Relaxed structures: HCrO2

One point defect at a time was put into HCrO2: Cr vacancy; H interstitial. The perfect cell has 32 atoms. Its lattice was held, and the atoms relaxed.

HCrO2 (Pm), spin-polarized, relaxed in PBEsol (VASP):
{"group": "Pm", "cell": {"a": 4.732, "b": 2.979, "c": 5.003, "beta": 109.71}, "sites": [["Cr", "1a", 0.9905, 0, 0.997], ["Cr", "1b", 0.9905, 0.5, 0.497], ["H", "1a", 0.4857, 0, 0.4951], ["H", "1b", 0.4856, 0.5, 0.995], ["O", "1a", 0.2212, 0, 0.4088], ["O", "1a", 0.7625, 0, 0.5857], ["O", "1b", 0.2212, 0.5, 0.9088], ["O", "1b", 0.7625, 0.5, 0.0857]]}

A neutral Cr vacancy in HCrO2 (Pm), 32-atom cell, spin-polarized, relaxed in PBEsol (VASP):
31
Lattice="2.9786 5.1591 0 4.4079 0.8945 4.4827 5.7461 -3.3175 -4.4002" pbc="T T T"
O 5.767 -1.634 -3.502
O 7.277 0.982 -3.502
H 4.413 0.891 -2.156
H 5.849 -1.602 -2.083
H 7.291 0.895 -2.083
H 10.18 1.001 -2.139
H 5.775 3.545 -2.123
H 8.698 -1.582 -2.039
O 4.375 0.913 -1.063
O 8.711 -1.59 -0.973
O 5.941 -1.543 -1.03
O 7.285 0.785 -1.03
O 10.176 1.004 -1.012
O 5.654 3.615 -1.035
Cr 2.908 0.018 -0.045
Cr 5.846 0.064 -0.018
Cr 8.708 0.179 0.046
Cr 4.417 2.632 -0.045
Cr 10.156 2.687 0.046
O 2.937 1.744 0.927
O 7.272 -0.759 1.026
O 4.367 -0.625 0.971
O 5.704 1.689 0.971
O 8.963 1.704 1.009
O 4.449 4.31 0.986
H 5.8 1.748 2.012
H 7.343 4.422 2.012
O 5.875 1.788 3.452
O 7.346 4.336 3.452
Cr 4.442 0.875 4.438
Cr 5.896 3.474 4.416

A neutral H interstitial in HCrO2 (Pm), 32-atom cell, spin-polarized, relaxed in PBEsol (VASP):
33
Lattice="2.9786 5.1591 0 4.4079 0.8945 4.4827 5.7461 -3.3175 -4.4002" pbc="T T T"
O 5.781 -1.598 -3.406
O 7.258 1.008 -3.41
H 5.769 -1.596 -2.106
H 7.308 0.963 -2.113
H 5.807 2.165 -1.706
O 5.799 3.049 -1.246
O 5.77 -1.6 -0.996
O 8.726 -1.556 -0.959
O 4.318 0.92 -1.035
O 7.286 0.961 -0.996
O 10.21 1.045 -1.001
Cr 5.745 0.124 0.006
Cr 8.807 0.144 -0.008
Cr 4.36 2.57 0.037
Cr 7.277 2.69 0.037
Cr 10.254 2.72 -0.009
Cr 10.148 -2.395 0.078
Cr 3.008 0.004 0.072
Cr 11.613 0.2 0.084
O 7.286 -0.666 0.928
O 5.849 1.781 1.033
O 8.777 1.858 1.025
O 4.458 4.293 0.985
O 2.897 1.865 1.062
O 7.403 4.328 1.085
H 7.261 -0.656 1.961
H 8.729 1.818 2.12
H 4.46 4.312 2.09
H 2.934 1.826 2.163
H 5.865 1.78 2.414
H 7.376 4.348 2.36
O 5.885 1.772 3.489
O 7.346 4.371 3.484
